Relaxed structures: TiTaWRu

In TiTaWRu, one Ti atom in 8 was replaced by Mn or Hf. All runs used one cell of 32 atoms, in which the atoms and the lattice relaxed.

TiTaWRu (P4mm), relaxed in PBEsol:
{"group": "P4mm", "cell": {"a": 3.131, "c": 6.301}, "sites": [["Ru", "1b", 0.5, 0.5, 0.754], ["Ta", "1a", 0, 0, 0.5048], ["Ti", "1a", 0, 0, 0.9995], ["W", "1b", 0.5, 0.5, 0.2465]]}

TiTaWRu (P4mm), relaxed in r2SCAN+rVV10:
{"group": "P4mm", "cell": {"a": 3.14, "c": 6.331}, "sites": [["Ru", "1b", 0.5, 0.5, 0.7534], ["Ta", "1a", 0, 0, 0.5052], ["Ti", "1a", 0, 0, 0.9991], ["W", "1b", 0.5, 0.5, 0.2471]]}

TiTaWRu (P4mm), relaxed in HSE06:
{"group": "P4mm", "cell": {"a": 3.138, "c": 6.353}, "sites": [["Ru", "1b", 0.5, 0.5, 0.7533], ["Ta", "1a", 0, 0, 0.5061], ["Ti", "1a", 0, 0, 0.9984], ["W", "1b", 0.5, 0.5, 0.247]]}

TiTaWRu (P4mm), relaxed in HSE12:
{"group": "P4mm", "cell": {"a": 3.134, "c": 6.356}, "sites": [["Ru", "1b", 0.5, 0.5, 0.7532], ["Ta", "1a", 0, 0, 0.5066], ["Ti", "1a", 0, 0, 0.998], ["W", "1b", 0.5, 0.5, 0.247]]}

Mn substituting for Ti in TiTaWRu (P4mm), 1 in 8, spin-polarized, relaxed in r2SCAN:
{"group": "I4mm", "cell": {"a": 8.896, "c": 12.666}, "sites": [["Mn", "2a", 0, 0, 0.9979], ["Ru", "8d", 0, 0.2497, 0.6234], ["Ru", "8d", 0, 0.2515, 0.1233], ["Ta", "2a", 0, 0, 0.2432], ["Ta", "2a", 0, 0, 0.7455], ["Ta", "4b", 0, 0.5, 0.2475], ["Ta", "8c", 0.2496, 0.2496, 0.7483], ["Ti", "2a", 0, 0, 0.4986], ["Ti", "4b", 0, 0.5, 0.5], ["Ti", "8c", 0.2496, 0.2496, 0.0014], ["W", "8d", 0, 0.2477, 0.8778], ["W", "8d", 0, 0.2507, 0.3758]]}

Mn substituting for Ti in TiTaWRu (P4mm), 1 in 8, spin-polarized, relaxed in PBEsol:
{"group": "I4mm", "cell": {"a": 8.838, "c": 12.555}, "sites": [["Mn", "2a", 0, 0, 0.9855], ["Ru", "8d", 0, 0.2501, 0.1223], ["Ru", "8d", 0, 0.2502, 0.6238], ["Ta", "2a", 0, 0, 0.2421], ["Ta", "2a", 0, 0, 0.7444], ["Ta", "4b", 0, 0.5, 0.2492], ["Ta", "8c", 0.2499, 0.2499, 0.2486], ["Ti", "2a", 0, 0, 0.4974], ["Ti", "4b", 0, 0.5, 0.0012], ["Ti", "8c", 0.2497, 0.2497, 0.5019], ["W", "8d", 0, 0.2449, 0.88], ["W", "8d", 0, 0.2513, 0.3763]]}

Mn substituting for Ti in TiTaWRu (P4mm), 1 in 8, spin-polarized, relaxed in r2SCAN+rVV10:
{"group": "I4mm", "cell": {"a": 8.872, "c": 12.63}, "sites": [["Mn", "2a", 0, 0, 0.9978], ["Ru", "8d", 0, 0.2497, 0.6233], ["Ru", "8d", 0, 0.2514, 0.1232], ["Ta", "2a", 0, 0, 0.2432], ["Ta", "2a", 0, 0, 0.7455], ["Ta", "4b", 0, 0.5, 0.2476], ["Ta", "8c", 0.2496, 0.2496, 0.7483], ["Ti", "2a", 0, 0, 0.4986], ["Ti", "4b", 0, 0.5, 0.0001], ["Ti", "8c", 0.2497, 0.2497, 0.0014], ["W", "8d", 0, 0.2476, 0.878], ["W", "8d", 0, 0.2507, 0.3759]]}

Hf substituting for Ti in TiTaWRu (P4mm), 1 in 8, relaxed in r2SCAN:
{"group": "I4mm", "cell": {"a": 8.932, "c": 12.744}, "sites": [["Hf", "2a", 0, 0, 0.0031], ["Ru", "8d", 0, 0.2497, 0.6233], ["Ru", "8d", 0, 0.2531, 0.125], ["Ta", "2a", 0, 0, 0.2502], ["Ta", "2a", 0, 0, 0.7472], ["Ta", "4b", 0, 0.5, 0.2471], ["Ta", "8c", 0.25, 0.25, 0.7473], ["Ti", "2a", 0, 0, 0.5011], ["Ti", "4b", 0, 0.5, 0.4999], ["Ti", "8c", 0.2488, 0.2488, 0.4998], ["W", "8d", 0, 0.2496, 0.3765], ["W", "8d", 0, 0.2532, 0.8745]]}

Hf substituting for Ti in TiTaWRu (P4mm), 1 in 8, relaxed in PBEsol:
{"group": "I4mm", "cell": {"a": 8.883, "c": 12.647}, "sites": [["Hf", "2a", 0, 0, 0.0031], ["Ru", "8d", 0, 0.2498, 0.6228], ["Ru", "8d", 0, 0.2533, 0.1245], ["Ta", "2a", 0, 0, 0.2503], ["Ta", "2a", 0, 0, 0.7473], ["Ta", "4b", 0, 0.5, 0.2472], ["Ta", "8c", 0.25, 0.25, 0.7475], ["Ti", "2a", 0, 0, 0.5009], ["Ti", "4b", 0, 0.5, 0.4997], ["Ti", "8c", 0.2488, 0.2488, 0.4998], ["W", "8d", 0, 0.2497, 0.3769], ["W", "8d", 0, 0.2531, 0.8749]]}

Hf substituting for Ti in TiTaWRu (P4mm), 1 in 8, relaxed in r2SCAN+rVV10:
{"group": "I4mm", "cell": {"a": 8.907, "c": 12.709}, "sites": [["Hf", "2a", 0, 0, 0.0031], ["Ru", "8d", 0, 0.2497, 0.6232], ["Ru", "8d", 0, 0.2531, 0.1248], ["Ta", "2a", 0, 0, 0.2501], ["Ta", "2a", 0, 0, 0.7472], ["Ta", "4b", 0, 0.5, 0.2471], ["Ta", "8c", 0.25, 0.25, 0.7473], ["Ti", "2a", 0, 0, 0.5011], ["Ti", "4b", 0, 0.5, 0.5], ["Ti", "8c", 0.2488, 0.2488, 0.4999], ["W", "8d", 0, 0.2497, 0.3766], ["W", "8d", 0, 0.2531, 0.8746]]}

Hf substituting for Ti in TiTaWRu (P4mm), 1 in 8, relaxed in HSE06:
{"group": "I4mm", "cell": {"a": 8.903, "c": 12.757}, "sites": [["Hf", "2a", 0, 0, 0.0035], ["Ru", "8d", 0, 0.2497, 0.6232], ["Ru", "8d", 0, 0.2532, 0.125], ["Ta", "2a", 0, 0, 0.25], ["Ta", "2a", 0, 0, 0.7468], ["Ta", "4b", 0, 0.5, 0.2465], ["Ta", "8c", 0.2499, 0.2499, 0.7467], ["Ti", "2a", 0, 0, 0.5017], ["Ti", "4b", 0, 0.5, 0.0003], ["Ti", "8c", 0.2488, 0.2488, 0.5002], ["W", "8d", 0, 0.2495, 0.3767], ["W", "8d", 0, 0.2536, 0.8745]]}

Hf substituting for Ti in TiTaWRu (P4mm), 1 in 8, relaxed in HSE12:
{"group": "I4mm", "cell": {"a": 8.893, "c": 12.763}, "sites": [["Hf", "2a", 0, 0, 0.0036], ["Ru", "8d", 0, 0.2496, 0.6232], ["Ru", "8d", 0, 0.2532, 0.1251], ["Ta", "2a", 0, 0, 0.2498], ["Ta", "2a", 0, 0, 0.7465], ["Ta", "4b", 0, 0.5, 0.2463], ["Ta", "8c", 0.2499, 0.2499, 0.7465], ["Ti", "2a", 0, 0, 0.5019], ["Ti", "4b", 0, 0.5, 0.0006], ["Ti", "8c", 0.2488, 0.2488, 0.5004], ["W", "8d", 0, 0.2494, 0.3767], ["W", "8d", 0, 0.2537, 0.8744]]}
